Relaxed structures: Mo2S2SeTe

In Mo2S2SeTe, every Mo atom was replaced by Ti, Nb or Hf. Each began in the structure of Mo2S2SeTe, and the atoms and the lattice relaxed within its symmetry.

Ti2S2SeTe (P3m1), relaxed in rev-vdW-DF2 (VASP):
{"group": "P3m1", "cell": {"a": 3.45, "c": 12.7}, "sites": [["S", "1a", 0, 0, 0.6196], ["S", "1c", "2/3", "1/3", 0.3848], ["Se", "1a", 0, 0, 0.8627], ["Te", "1c", "2/3", "1/3", 0.1228], ["Ti", "1a", 0, 0, 0.2805], ["Ti", "1c", "2/3", "1/3", 0.7297]]}

Nb2S2SeTe (P3m1), relaxed in rev-vdW-DF2 (VASP):
{"group": "P3m1", "cell": {"a": 3.45, "c": 12.627}, "sites": [["Nb", "1a", 0, 0, 0.2796], ["Nb", "1c", "2/3", "1/3", 0.729], ["S", "1a", 0, 0, 0.6124], ["S", "1c", "2/3", "1/3", 0.3923], ["Se", "1a", 0, 0, 0.8652], ["Te", "1c", "2/3", "1/3", 0.1215]]}

Hf2S2SeTe (P3m1), relaxed in rev-vdW-DF2 (VASP):
{"group": "P3m1", "cell": {"a": 3.616, "c": 12.97}, "sites": [["Hf", "1a", 0, 0, 0.2787], ["Hf", "1c", "2/3", "1/3", 0.7315], ["S", "1a", 0, 0, 0.6164], ["S", "1c", "2/3", "1/3", 0.3878], ["Se", "1a", 0, 0, 0.8649], ["Te", "1c", "2/3", "1/3", 0.1207]]}

Ti2S2SeTe (P3m1), held on the lattice of Mo2S2SeTe, relaxed in rev-vdW-DF2 (VASP):
{"group": "P3m1", "cell": {"a": 3.291, "c": 12.943}, "sites": [["S", "1a", 0, 0, 0.6175], ["S", "1c", "2/3", "1/3", 0.3898], ["Se", "1a", 0, 0, 0.8625], ["Te", "1c", "2/3", "1/3", 0.1197], ["Ti", "1a", 0, 0, 0.2809], ["Ti", "1c", "2/3", "1/3", 0.7295]]}
